Monoclinic Mo4N3 from first principles

This crystal was built from Zr4N3 (C2/m) by replacing Zr by Mo.

The geometry is from r2SCAN (our DFT code, 500 eV cutoff) under symmetry constraints. Values from the hybrid HISS (our DFT code) and PBEsol (our DFT code) follow a separate relaxation.

Computing times, on virtual CPUs of a shared AMD EPYC server
Method | k-points | One run
r2SCAN (our DFT code) | 13×13×7 | 88 s on 1 CPU
PBEsol (our DFT code) | 13×13×7 | 51 s on 1 CPU
HISS (our DFT code) | 11×11×6 | 96 s on 6 CPUs
One run is the wall time to compute the 7-atom cell from scratch, at fixed geometry with those k-points, plus any analysis of its bands, orbitals and charges, which differs between methods.

A machine-learned potential finds that this structure, once disturbed, distorts and gains at least 7 meV per atom. HISS tends to make a metal's bands too wide and its moments too large, so a GGA is often nearer to measurement. HISS is a doubly range-separated hybrid on PBE, with exact exchange only at middle range. The density of states is a broadened average over interpolated bands, and can be 20% or more from the value at the Fermi level itself.

data_Mo4N3
_symmetry_space_group_name_H-M 'C2/m'
_symmetry_Int_Tables_number 12
_cell_length_a 10.149
_cell_length_b 2.913
_cell_length_c 5.257
_cell_angle_alpha 90
_cell_angle_beta 102.21
_cell_angle_gamma 90
loop_
_atom_site_label
_atom_site_fract_x
_atom_site_fract_y
_atom_site_fract_z
N1 0 0 0
N2 0.7441 0 0.2536
Mo1 0.1072 0 0.395
Mo2 0.3821 0 0.1597

Property | r2SCAN | HISS | PBEsol
Formation energy (eV/atom) | −0.405 | n/a | −0.458
Volume per atom (Å³) | 10.85 | 10.58 | 10.63
Bulk modulus (GPa) | 333 | n/a | 346
Density of states at E_F (states/eV per atom) | 0.35 | 0.15 | 0.38
Shear modulus (GPa) | 157 | n/a | 156
Debye temperature from elasticity (K) | 616 | n/a | 613

It has no band gap in r2SCAN, and the states at the Fermi level are mainly Mo d. It has none in HISS either. BEEF-vdW in the program VASP disagrees on the formation energy, giving −0.250 eV/atom.

At 0 K, PBEsol finds no imaginary vibration at the zone centre, though the machine-learned potential PET-MAD-S 1.6 finds it unstable, with imaginary vibration in a supercell of 56 atoms (down to 209i cm⁻¹).